Trigonal LaAu2ZnAl2 from first principles

This crystal was modelled from LaAu2ZnGa2 (P-3m1) by replacing Ga by Al.

r2SCAN: meta-GGA DFT (our DFT code), gave the structure
HSE06: hybrid DFT (our DFT code), relaxed for itself

Computing times, on virtual CPUs of a shared Intel Xeon server
Method | k-points | One run
r2SCAN (our DFT code) | 9×9×5 | 69 s on 1 CPU
r2SCAN+D3(BJ) (our DFT code) | 9×9×5 | 41 s on 1 CPU
TM (VASP) | 9×9×5 | not given
OFR2 (VASP) | 9×9×5 | not given
HSE06 (our DFT code) | 7×7×4 | 74 s on 2 CPUs
One run is the wall time to compute the 6-atom cell from scratch, at fixed geometry with those k-points, plus any analysis of its bands, orbitals and charges, which differs between methods.

The plasma energy is the unscreened one, from the bands' slopes on the Fermi surface, which was sampled on a fine grid of its own, and not on the k-mesh. It is not the plasmon's energy, which is shifted by transitions between bands. Among metals that have been measured, Drude fits to optical data mostly come within 10% of such values for simple and noble metals. They are up to about 40% lower for transition metals and their compounds, and lower still for strongly correlated ones. The mean over directions is a root mean square, and can be far from the value in any one direction: here the values in the basal plane and along c differ by a factor of up to 1.6. Spin-orbit coupling can matter with Au: in tests on metals with 5d elements, it lowered the plasma energy by 5% typically and 17% at most. The resistivity is only the part that phonons cause in a perfect, ordered crystal, by the Boltzmann equation with harmonic phonons and no thermal expansion. In tests, half of 74 compounds measured 1.1 to 2 times r2SCAN's value, or 1.2 to 2.1 times PBEsol's, in part from their defects. A quarter measured more, carbides often several times as much, and a few about a third less than was computed. Spin-orbit coupling is left out, and can matter with Au: in tests with Ta, W, Re, Ir and Pt, leaving it out put the resistivity 4 to 36% low. The mean over directions is the inverse of the mean conductivity, and is near a polycrystal's value. HSE06 tends to make a metal's bands too wide and its moments too large, so a GGA is often nearer to measurement.

data_LaAu2ZnAl2
_symmetry_space_group_name_H-M 'P-3m1'
_symmetry_Int_Tables_number 164
_cell_length_a 4.395
_cell_length_b 4.395
_cell_length_c 7.227
_cell_angle_alpha 90
_cell_angle_beta 90
_cell_angle_gamma 120
loop_
_atom_site_label
_atom_site_fract_x
_atom_site_fract_y
_atom_site_fract_z
Zn1 0 0 0.5
Al1 0.6667 0.3333 0.3206
La1 0 0 0
Au1 0.3333 0.6667 0.2977

At 0 K, r2SCAN finds no imaginary vibration in a supercell of 192 atoms, though the machine-learned potential SevenNet-0 finds almost no stiffness against one strain.

Property | r2SCAN | HSE06
Formation energy (eV/atom) | −0.608 | −0.610
Volume per atom (Å³) | 20.15 | 20.31
Resistivity from phonons at 300 K (mean over directions), in μΩ cm | 35.1 | n/a
Drude plasma energy (mean over directions), in eV | 5.09 | n/a

It has no band gap in r2SCAN. It has none in HSE06 either.